MgHg2ZnSeTe3 (Cm)

MgHg2ZnSeTe3 was built from Cd3ZnSeTe3 (Cm; itself made from CdTe by substitution) by replacing Cd by Mg, then replacing 66.7% of the Mg by Hg in an ordered pattern.

How was it computed?
r2SCAN: meta-GGA DFT (our DFT code), gave the structure
HSE06: hybrid DFT (VASP), at the r2SCAN geometry
PBEsol: plane-wave DFT (our DFT code), relaxed for itself

Computing times, on virtual CPUs of a shared Intel Xeon server
Method | k-points | One run
r2SCAN (our DFT code) | 6×6×3 | 3.6 min on 2 CPUs
PBEsol (our DFT code) | 6×6×3 | 4.6 min on 1 CPU
HSE06 (VASP) | 3×3×2 | not given
HISS (our DFT code) | 4×4×2 | 4.7 min on 2 CPUs
One run is the wall time to compute the 8-atom cell from scratch, at fixed geometry with those k-points, plus any analysis of its bands, orbitals and charges, which differs between methods. Semilocal runs correct the energies, forces and stresses of HISS (our DFT code) for a coarse k-mesh, and a single run's time leaves them out.

Spin-orbit coupling is left out of the properties listed below, though the crystal holds Hg and Te.

Where are the atoms?
The crystal is monoclinic (Cm). Its primitive cell in JSON:
{"lattice_angstrom": [[2.239, 1.2566, 7.309], [-2.239, 1.2566, 7.309], [0.0, -7.7062, -0.0203]], "species": ["Zn", "Se", "Hg", "Hg", "Mg", "Te", "Te", "Te"], "fractional": [[0.9964, 0.9964, 0.0123], [0.9369, 0.9369, 0.2936], [0.4967, 0.4967, 0.4898], [0.2484, 0.2484, 0.7595], [0.7613, 0.7613, 0.2413], [0.1784, 0.1784, 0.0736], [0.6893, 0.6893, 0.5509], [0.4426, 0.4426, 0.8289]]}

What is known of its stability?
At 0 K, r2SCAN finds no imaginary vibration at the zone centre.

What does the calculation predict?
Property | Method and value
Band gap (eV) | r2SCAN gives 0.41, HSE06 gives 0.84, PBEsol gives 0.03
Formation energy (eV/atom) | r2SCAN gives −0.530, PBEsol gives −0.404
Volume per atom (Å³) | r2SCAN gives 31.51, PBEsol gives 30.80
Bulk modulus (GPa) | PBEsol gives 43

In r2SCAN the gap is direct; the valence edge is mainly Te p. The hybrid HISS in our DFT code disagrees on the band gap, giving 1.14 eV.